Relaxed structures: NbCrSi

Films of NbCrSi with (10-10) faces were cut to different thicknesses. Each has the bulk's composition, and bare surfaces. The in-plane lattice was held at the bulk's, and all atoms relaxed.

NbCrSi (P-62m), relaxed in PBEsol:
{"group": "P-62m", "cell": {"a": 6.584, "c": 3.28}, "sites": [["Cr", "3g", 0, 0.7461, 0.5], ["Nb", "3f", 0, 0.4044, 0], ["Si", "1a", 0, 0, 0], ["Si", "2d", "1/3", "2/3", 0.5]]}

NbCrSi (P-62m), relaxed in r2SCAN:
{"group": "P-62m", "cell": {"a": 6.612, "c": 3.3}, "sites": [["Cr", "3g", 0, 0.7459, 0.5], ["Nb", "3f", 0, 0.4048, 0], ["Si", "1a", 0, 0, 0], ["Si", "2d", "1/3", "2/3", 0.5]]}

The (10-10) surface of NbCrSi (P-62m), 5.7 Å film, spin-polarized, relaxed in PBEsol:
9
Lattice="6.5843 0 0 0 3.2797 0 0 0 17.612" pbc="T T F"
Nb 1.957 0 6.682
Si 6.54 1.64 6.811
Cr 4.079 1.64 7.291
Si 3.397 0 8.806
Nb 6.011 0 8.806
Cr 1.655 1.64 8.806
Cr 4.079 1.64 10.321
Si 6.54 1.64 10.801
Nb 1.957 0 10.93

The (10-10) surface of NbCrSi (P-62m), 5.7 Å film, spin-polarized, relaxed in r2SCAN (doubtful):
9
Lattice="6.6121 0 0 0 3.3001 0 0 0 17.612" pbc="T T F"
Nb 1.924 0 6.658
Si 6.572 1.65 6.792
Cr 4.108 1.65 7.217
Si 3.409 0 8.806
Nb 6.078 0 8.806
Cr 1.671 1.65 8.806
Cr 4.108 1.65 10.395
Si 6.572 1.65 10.82
Nb 1.924 0 10.954

The (10-10) surface of NbCrSi (P-62m), 11.4 Å film, spin-polarized, relaxed in PBEsol:
18
Lattice="6.5843 0 0 0 3.2797 0 0 0 23.3144" pbc="T T F"
Nb 1.929 0 6.7
Si 6.501 1.64 6.784
Cr 4.087 1.64 7.329
Cr 1.628 1.64 8.744
Si 3.331 0 8.842
Nb 5.979 0 8.815
Cr 4.153 1.64 10.264
Si 0.03 1.64 10.691
Nb 1.992 0 11.126
Nb 5.284 0 12.188
Si 3.322 1.64 12.623
Cr 0.861 1.64 13.05
Si 0.039 0 14.472
Nb 2.686 0 14.499
Cr 4.92 1.64 14.571
Cr 0.795 1.64 15.986
Si 3.209 1.64 16.531
Nb 5.221 0 16.614

The (10-10) surface of NbCrSi (P-62m), 11.4 Å film, spin-polarized, relaxed in r2SCAN (doubtful):
18
Lattice="6.6121 0 0 0 3.3001 0 0 0 23.3144" pbc="T T F"
Nb 1.878 0 6.668
Si 6.525 1.65 6.77
Cr 4.098 1.65 7.215
Cr 1.643 1.65 8.72
Si 3.352 0 8.807
Nb 6.02 0 8.835
Cr 4.177 1.65 10.245
Si 0.045 1.65 10.697
Nb 2.017 0 11.12
Nb 5.323 0 12.195
Si 3.351 1.65 12.617
Cr 0.87 1.65 13.07
Si 0.046 0 14.508
Nb 2.714 0 14.479
Cr 4.949 1.65 14.594
Cr 0.792 1.65 16.099
Si 3.219 1.65 16.545
Nb 5.184 0 16.647

The (10-10) surface of NbCrSi (P-62m), 17.1 Å film, spin-polarized, relaxed in PBEsol:
27
Lattice="6.5843 0 0 0 3.2797 0 0 0 29.0168" pbc="T T F"
Nb 1.924 0 6.699
Si 6.494 1.64 6.786
Cr 4.079 1.64 7.334
Cr 1.618 1.64 8.744
Si 3.321 0 8.844
Nb 5.97 0 8.816
Cr 4.143 1.64 10.26
Si 0.017 1.64 10.697
Nb 1.976 0 11.128
Nb 5.276 0 12.204
Si 3.314 1.64 12.613
Cr 0.854 1.64 13.055
Si 0.019 0 14.508
Nb 2.675 0 14.508
Cr 4.931 1.64 14.508
Cr 0.854 1.64 15.962
Si 3.314 1.64 16.404
Nb 5.276 0 16.812
Nb 1.976 0 17.889
Si 0.017 1.64 18.32
Cr 4.143 1.64 18.757
Si 3.321 0 20.173
Nb 5.97 0 20.201
Cr 1.618 1.64 20.273
Cr 4.079 1.64 21.683
Si 6.494 1.64 22.231
Nb 1.924 0 22.318

The (10-10) surface of NbCrSi (P-62m), 22.8 Å film, spin-polarized, relaxed in PBEsol:
36
Lattice="6.5843 0 0 0 3.2797 0 0 0 34.7192" pbc="T T F"
Nb 1.918 0 6.7
Si 6.488 1.64 6.786
Cr 4.075 1.64 7.335
Cr 1.614 1.64 8.742
Si 3.316 0 8.844
Nb 5.964 0 8.816
Cr 4.138 1.64 10.261
Si 0.012 1.64 10.697
Nb 1.972 0 11.128
Nb 5.272 0 12.205
Si 3.31 1.64 12.613
Cr 0.851 1.64 13.055
Si 0.016 0 14.509
Nb 2.675 0 14.509
Cr 4.927 1.64 14.508
Cr 0.85 1.64 15.957
Si 3.304 1.64 16.41
Nb 5.264 0 16.814
Nb 1.972 0 17.906
Si 0.012 1.64 18.309
Cr 4.142 1.64 18.762
Si 3.308 0 20.21
Nb 5.967 0 20.21
Cr 1.635 1.64 20.212
Cr 4.143 1.64 21.664
Si 0.018 1.64 22.106
Nb 1.98 0 22.514
Nb 5.264 0 23.591
Si 3.304 1.64 24.023
Cr 0.846 1.64 24.459
Si 0.024 0 25.875
Nb 2.672 0 25.903
Cr 4.906 1.64 25.977
Cr 0.782 1.64 27.385
Si 3.196 1.64 27.933
Nb 5.21 0 28.019

The (10-10) surface of NbCrSi (P-62m), 22.8 Å film, spin-polarized, relaxed in r2SCAN (doubtful):
36
Lattice="6.6121 0 0 0 3.3001 0 0 0 34.7192" pbc="T T F"
Nb 1.846 0 6.652
Si 6.491 1.65 6.735
Cr 4.077 1.65 7.194
Cr 1.621 1.65 8.676
Si 3.333 0 8.78
Nb 5.99 0 8.811
Cr 4.151 1.65 10.205
Si 0.019 1.65 10.675
Nb 1.986 0 11.116
Nb 5.298 0 12.194
Si 3.331 1.65 12.592
Cr 0.863 1.65 13.029
Si 0.029 0 14.495
Nb 2.701 0 14.495
Cr 4.964 1.65 14.489
Cr 0.866 1.65 15.95
Si 3.334 1.65 16.402
Nb 5.301 0 16.812
Nb 1.995 0 17.907
Si 0.028 1.65 18.317
Cr 4.172 1.65 18.769
Si 3.335 0 20.224
Nb 6.007 0 20.224
Cr 1.658 1.65 20.23
Cr 4.169 1.65 21.691
Si 0.025 1.65 22.127
Nb 1.992 0 22.525
Nb 5.292 0 23.603
Si 3.325 1.65 24.045
Cr 0.845 1.65 24.514
Si 0.027 0 25.939
Nb 2.684 0 25.909
Cr 4.927 1.65 26.043
Cr 0.771 1.65 27.526
Si 3.185 1.65 27.984
Nb 5.152 0 28.067
